Tetragonal Ta4CrC4 from first principles

This crystal was derived from Ta4NbC4 (I4/m) by replacing Nb by Cr.

Structure relaxed by r2SCAN in the program VASP. Relaxed separately: the machine-learned potential MACE-MPA-0.

Computing times, on virtual CPUs of a shared Intel Xeon server
Method | k-points | One run
r2SCAN (VASP) | 9×9×9 | not given
MACE-MPA-0 | n/a | under 1 s on 1 CPU
PBEsol+DMFT (w2dynamics) | 10×10×10 | 9.1 min on 8 CPUs
One run is the wall time to compute the 9-atom cell from scratch, at fixed geometry with those k-points, plus any analysis of its bands, orbitals and charges, which differs between methods. DMFT's k-points and times are for primitive cells, which can have fewer atoms, and one run covers its bands and all the iterations of its loop.

The properties listed below are for a state with no moment on Cr. The formation energy's elemental references include diamond-cubic C. The density of states is a broadened average over interpolated bands, and can be 20% or more from the value at the Fermi level itself. A review of the runs doubts the formation energy, density of states and volume per atom from r2SCAN (VASP), as a missing or small moment may come from starting with too little spin, or none.

The crystal is tetragonal (I4/m). Its primitive cell in extended XYZ format, in Å:
9
Lattice="-3.4348 3.4348 2.2171 3.4348 -3.4348 2.2171 3.4348 3.4348 -2.2171" pbc="T T T"
C 4.858 0.659 0
C -1.424 2.776 2.217
C 0.659 2.011 0
C 2.776 1.424 2.217
Cr 0 0 0
Ta 2.683 1.327 0
Ta 0.752 2.107 2.217
Ta 1.327 4.187 0
Ta 2.107 -0.752 2.217

Formation energy (eV/atom): r2SCAN gives −0.561, MACE-MPA-0 gives −0.571
Volume per atom (Å³): r2SCAN gives 11.63, MACE-MPA-0 gives 11.66
Bulk modulus (GPa): MACE-MPA-0 gives 256
Density of states at E_F (states/eV per atom): r2SCAN gives 0.32

It has no band gap in r2SCAN, and the states at the Fermi level are mainly Cr d and Ta d. Dynamical mean-field theory (PBEsol+DMFT in w2dynamics; U = 4.5 eV and J = 0.7 eV on Cr d) describes the paramagnet at 600 K. Such results depend on U and J. The paramagnet is a Fermi liquid. It has a mass enhancement of 1.4 and no large unscreened d moment.

At 0 K, MACE-MPA-0 finds no imaginary vibration in a supercell of 72 atoms.